Relaxed structures: CdRuPAs

In CdRuPAs, every As atom was replaced by Sb or Bi. Each began in the structure of CdRuPAs, and the atoms and the lattice relaxed within its symmetry.

CdRuPSb (R3m), held on the lattice of CdRuPAs, relaxed in PBE:
{"group": "R3m", "cell": {"a": 3.848, "c": 20.578}, "sites": [["Cd", "3a", 0, 0, 0.0232], ["P", "3a", 0, 0, 0.1426], ["Ru", "3a", 0, 0, 0.4809], ["Sb", "3a", 0, 0, 0.6033]]}
